Relaxed structures: WGe2

Biaxial strain was applied to WGe2 in the (001) plane. Positive strain is tensile. The atoms and the rest of the lattice relaxed, so that the only stress is the imposed one.

WGe2 (I4/mmm), relaxed in OFR2 (VASP):
{"group": "I4/mmm", "cell": {"a": 3.314, "c": 8.18}, "sites": [["Ge", "4e", 0, 0, 0.3376], ["W", "2a", 0, 0, 0]]}

WGe2 (I4/mmm), relaxed in vdW-DF (SIESTA):
{"group": "I4/mmm", "cell": {"a": 3.402, "c": 8.482}, "sites": [["Ge", "4e", 0, 0, 0.3388], ["W", "2a", 0, 0, 0]]}

WGe2 (I4/mmm), -2% biaxial strain in the (001) plane, relaxed in r2SCAN (our DFT code):
{"group": "I4/mmm", "cell": {"a": 3.257, "c": 8.265}, "sites": [["Ge", "4e", 0, 0, 0.3376], ["W", "2a", 0, 0, 0]]}

WGe2 (I4/mmm), -2% biaxial strain in the (001) plane, relaxed in PBEsol (our DFT code):
{"group": "I4/mmm", "cell": {"a": 3.239, "c": 8.283}, "sites": [["Ge", "4e", 0, 0, 0.3372], ["W", "2a", 0, 0, 0]]}

WGe2 (I4/mmm), -2% biaxial strain in the (001) plane, relaxed in LDA (GPAW):
{"group": "I4/mmm", "cell": {"a": 3.216, "c": 8.231}, "sites": [["Ge", "4e", 0, 0, 0.3372], ["W", "2a", 0, 0, 0]]}

WGe2 (I4/mmm), -2% biaxial strain in the (001) plane, relaxed in OFR2 (VASP):
{"group": "I4/mmm", "cell": {"a": 3.248, "c": 8.264}, "sites": [["Ge", "4e", 0, 0, 0.3374], ["W", "2a", 0, 0, 0]]}

WGe2 (I4/mmm), -2% biaxial strain in the (001) plane, relaxed in r2SCAN+rVV10 (VASP):
{"group": "I4/mmm", "cell": {"a": 3.25, "c": 8.258}, "sites": [["Ge", "4e", 0, 0, 0.3376], ["W", "2a", 0, 0, 0]]}

WGe2 (I4/mmm), -2% biaxial strain in the (001) plane, relaxed in HSE06 (our DFT code):
{"group": "I4/mmm", "cell": {"a": 3.25, "c": 8.233}, "sites": [["Ge", "4e", 0, 0, 0.3376], ["W", "2a", 0, 0, 0]]}

WGe2 (I4/mmm), -1% biaxial strain in the (001) plane, relaxed in r2SCAN (our DFT code):
{"group": "I4/mmm", "cell": {"a": 3.29, "c": 8.22}, "sites": [["Ge", "4e", 0, 0, 0.3376], ["W", "2a", 0, 0, 0]]}

WGe2 (I4/mmm), -1% biaxial strain in the (001) plane, relaxed in PBEsol (our DFT code):
{"group": "I4/mmm", "cell": {"a": 3.272, "c": 8.235}, "sites": [["Ge", "4e", 0, 0, 0.3372], ["W", "2a", 0, 0, 0]]}

WGe2 (I4/mmm), -1% biaxial strain in the (001) plane, relaxed in LDA (GPAW):
{"group": "I4/mmm", "cell": {"a": 3.249, "c": 8.182}, "sites": [["Ge", "4e", 0, 0, 0.3372], ["W", "2a", 0, 0, 0]]}

WGe2 (I4/mmm), -1% biaxial strain in the (001) plane, relaxed in OFR2 (VASP):
{"group": "I4/mmm", "cell": {"a": 3.281, "c": 8.22}, "sites": [["Ge", "4e", 0, 0, 0.3374], ["W", "2a", 0, 0, 0]]}

WGe2 (I4/mmm), -1% biaxial strain in the (001) plane, relaxed in r2SCAN+rVV10 (VASP):
{"group": "I4/mmm", "cell": {"a": 3.283, "c": 8.211}, "sites": [["Ge", "4e", 0, 0, 0.3376], ["W", "2a", 0, 0, 0]]}

WGe2 (I4/mmm), -1% biaxial strain in the (001) plane, relaxed in HSE06 (our DFT code):
{"group": "I4/mmm", "cell": {"a": 3.283, "c": 8.187}, "sites": [["Ge", "4e", 0, 0, 0.3378], ["W", "2a", 0, 0, 0]]}

WGe2 (I4/mmm), +1% biaxial strain in the (001) plane, relaxed in r2SCAN (our DFT code):
{"group": "I4/mmm", "cell": {"a": 3.356, "c": 8.145}, "sites": [["Ge", "4e", 0, 0, 0.3378], ["W", "2a", 0, 0, 0]]}

WGe2 (I4/mmm), +1% biaxial strain in the (001) plane, relaxed in PBEsol (our DFT code):
{"group": "I4/mmm", "cell": {"a": 3.338, "c": 8.152}, "sites": [["Ge", "4e", 0, 0, 0.3371], ["W", "2a", 0, 0, 0]]}

WGe2 (I4/mmm), +1% biaxial strain in the (001) plane, relaxed in LDA (GPAW):
{"group": "I4/mmm", "cell": {"a": 3.315, "c": 8.099}, "sites": [["Ge", "4e", 0, 0, 0.3372], ["W", "2a", 0, 0, 0]]}

WGe2 (I4/mmm), +1% biaxial strain in the (001) plane, relaxed in OFR2 (VASP):
{"group": "I4/mmm", "cell": {"a": 3.347, "c": 8.141}, "sites": [["Ge", "4e", 0, 0, 0.3377], ["W", "2a", 0, 0, 0]]}

WGe2 (I4/mmm), +1% biaxial strain in the (001) plane, relaxed in r2SCAN+rVV10 (VASP):
{"group": "I4/mmm", "cell": {"a": 3.349, "c": 8.133}, "sites": [["Ge", "4e", 0, 0, 0.3377], ["W", "2a", 0, 0, 0]]}

WGe2 (I4/mmm), +1% biaxial strain in the (001) plane, relaxed in HSE06 (our DFT code):
{"group": "I4/mmm", "cell": {"a": 3.349, "c": 8.12}, "sites": [["Ge", "4e", 0, 0, 0.3379], ["W", "2a", 0, 0, 0]]}

WGe2 (I4/mmm), +2% biaxial strain in the (001) plane, relaxed in r2SCAN (our DFT code):
{"group": "I4/mmm", "cell": {"a": 3.389, "c": 8.114}, "sites": [["Ge", "4e", 0, 0, 0.3378], ["W", "2a", 0, 0, 0]]}

WGe2 (I4/mmm), +2% biaxial strain in the (001) plane, relaxed in PBEsol (our DFT code):
{"group": "I4/mmm", "cell": {"a": 3.371, "c": 8.117}, "sites": [["Ge", "4e", 0, 0, 0.3371], ["W", "2a", 0, 0, 0]]}

WGe2 (I4/mmm), +2% biaxial strain in the (001) plane, relaxed in LDA (GPAW):
{"group": "I4/mmm", "cell": {"a": 3.347, "c": 8.063}, "sites": [["Ge", "4e", 0, 0, 0.3372], ["W", "2a", 0, 0, 0]]}

WGe2 (I4/mmm), +2% biaxial strain in the (001) plane, relaxed in OFR2 (VASP):
{"group": "I4/mmm", "cell": {"a": 3.38, "c": 8.104}, "sites": [["Ge", "4e", 0, 0, 0.3378], ["W", "2a", 0, 0, 0]]}

WGe2 (I4/mmm), +2% biaxial strain in the (001) plane, relaxed in r2SCAN+rVV10 (VASP):
{"group": "I4/mmm", "cell": {"a": 3.382, "c": 8.1}, "sites": [["Ge", "4e", 0, 0, 0.3377], ["W", "2a", 0, 0, 0]]}

WGe2 (I4/mmm), +2% biaxial strain in the (001) plane, relaxed in HSE06 (our DFT code):
{"group": "I4/mmm", "cell": {"a": 3.382, "c": 8.091}, "sites": [["Ge", "4e", 0, 0, 0.3378], ["W", "2a", 0, 0, 0]]}

WGe2 (I4/mmm), +2% biaxial strain in the (001) plane, relaxed in vdW-DF (SIESTA):
{"group": "I4/mmm", "cell": {"a": 3.47, "c": 8.409}, "sites": [["Ge", "4e", 0, 0, 0.3387], ["W", "2a", 0, 0, 0]]}

WGe2 (I4/mmm), +2% biaxial strain in the (001) plane, other dimensions held, relaxed in r2SCAN (our DFT code):
{"group": "I4/mmm", "cell": {"a": 3.389, "c": 8.181}, "sites": [["Ge", "4e", 0, 0, 0.3381], ["W", "2a", 0, 0, 0]]}

WGe2 (I4/mmm), +2% biaxial strain in the (001) plane, other dimensions held, relaxed in PBEsol (our DFT code):
{"group": "I4/mmm", "cell": {"a": 3.371, "c": 8.192}, "sites": [["Ge", "4e", 0, 0, 0.3375], ["W", "2a", 0, 0, 0]]}

WGe2 (I4/mmm), +2% biaxial strain in the (001) plane, other dimensions held, relaxed in LDA (GPAW):
{"group": "I4/mmm", "cell": {"a": 3.347, "c": 8.139}, "sites": [["Ge", "4e", 0, 0, 0.3375], ["W", "2a", 0, 0, 0]]}

WGe2 (I4/mmm), +2% biaxial strain in the (001) plane, other dimensions held, relaxed in OFR2 (VASP):
{"group": "I4/mmm", "cell": {"a": 3.38, "c": 8.179}, "sites": [["Ge", "4e", 0, 0, 0.3381], ["W", "2a", 0, 0, 0]]}

WGe2 (I4/mmm), +2% biaxial strain in the (001) plane, other dimensions held, relaxed in r2SCAN+rVV10 (VASP):
{"group": "I4/mmm", "cell": {"a": 3.382, "c": 8.169}, "sites": [["Ge", "4e", 0, 0, 0.338], ["W", "2a", 0, 0, 0]]}

WGe2 (I4/mmm), +2% biaxial strain in the (001) plane, other dimensions held, relaxed in HSE06 (our DFT code):
{"group": "I4/mmm", "cell": {"a": 3.382, "c": 8.151}, "sites": [["Ge", "4e", 0, 0, 0.3382], ["W", "2a", 0, 0, 0]]}
